Relaxed structures: GaSe

In strained GaSe, one Se atom in 16 was replaced by Cl, Br or I. All runs used one cell of 32 atoms, in which the atoms and the lattice normal to the strained plane relaxed.

GaSe (P63/mmc), under +2.4% of biaxial strain in the (0001) plane, relaxed in PBE+D3(BJ) (GPAW):
{"group": "P6_3/mmc", "cell": {"a": 3.868, "c": 15.862}, "sites": [["Ga", "4f", "1/3", "2/3", 0.6727], ["Se", "4f", "1/3", "2/3", 0.1007]]}

Cl substituting for Se in GaSe (P63/mmc), under +2.4% of biaxial strain in the (0001) plane, 1 in 16, spin-polarized, relaxed in PBE+D3(BJ) (GPAW):
{"group": "P3m1", "cell": {"a": 7.736, "c": 15.795}, "sites": [["Cl", "1a", 0, 0, 0.6207], ["Ga", "1a", 0, 0, 0.1711], ["Ga", "1a", 0, 0, 0.3267], ["Ga", "1c", "2/3", "1/3", 0.6706], ["Ga", "1c", "2/3", "1/3", 0.8271], ["Ga", "3d", 0.0012, 0.5006, 0.1716], ["Ga", "3d", 0.0014, 0.5007, 0.3271], ["Ga", "3d", 0.1704, 0.3407, 0.8291], ["Ga", "3d", 0.1844, 0.3688, 0.6747], ["Se", "1a", 0, 0, 0.8945], ["Se", "1c", "2/3", "1/3", 0.1002], ["Se", "1c", "2/3", "1/3", 0.3984], ["Se", "3d", 0.1664, 0.3328, 0.3997], ["Se", "3d", 0.1668, 0.3337, 0.0989], ["Se", "3d", 0.5008, 0.0016, 0.5944], ["Se", "3d", 0.501, 0.0021, 0.9014]]}

Br substituting for Se in GaSe (P63/mmc), under +2.4% of biaxial strain in the (0001) plane, 1 in 16, relaxed in PBE+D3(BJ) (GPAW):
{"group": "P3m1", "cell": {"a": 7.736, "c": 15.787}, "sites": [["Br", "1a", 0, 0, 0.6062], ["Ga", "1a", 0, 0, 0.1708], ["Ga", "1a", 0, 0, 0.3265], ["Ga", "1c", "2/3", "1/3", 0.6715], ["Ga", "1c", "2/3", "1/3", 0.8279], ["Ga", "3d", 0.0001, 0.5, 0.3271], ["Ga", "3d", 0.0001, 0.5001, 0.1711], ["Ga", "3d", 0.1684, 0.3368, 0.8315], ["Ga", "3d", 0.1826, 0.3652, 0.6751], ["Se", "1a", 0, 0, 0.8992], ["Se", "1c", "2/3", "1/3", 0.0986], ["Se", "1c", "2/3", "1/3", 0.3998], ["Se", "3d", 0.1663, 0.3327, 0.3995], ["Se", "3d", 0.1666, 0.3332, 0.0985], ["Se", "3d", 0.5017, 0.0034, 0.9024], ["Se", "3d", 0.5018, 0.0036, 0.5946]]}

I substituting for Se in GaSe (P63/mmc), under +2.4% of biaxial strain in the (0001) plane, 1 in 16, relaxed in PBE+D3(BJ) (GPAW) (doubtful):
{"group": "P3m1", "cell": {"a": 7.736, "c": 15.884}, "sites": [["Ga", "1a", 0, 0, 0.1703], ["Ga", "1a", 0, 0, 0.325], ["Ga", "1c", "2/3", "1/3", 0.6735], ["Ga", "1c", "2/3", "1/3", 0.8292], ["Ga", "3d", 0.1692, 0.3384, 0.8328], ["Ga", "3d", 0.1844, 0.3689, 0.6778], ["Ga", "3d", 0.5002, 0.0005, 0.1706], ["Ga", "3d", 0.5004, 0.0008, 0.3256], ["I", "1a", 0, 0, 0.5946], ["Se", "1a", 0, 0, 0.8992], ["Se", "1c", "2/3", "1/3", 0.0983], ["Se", "1c", "2/3", "1/3", 0.3988], ["Se", "3d", 0.1667, 0.3333, 0.3974], ["Se", "3d", 0.1667, 0.3335, 0.0987], ["Se", "3d", 0.5016, 0.0032, 0.5972], ["Se", "3d", 0.5019, 0.0037, 0.9036]]}
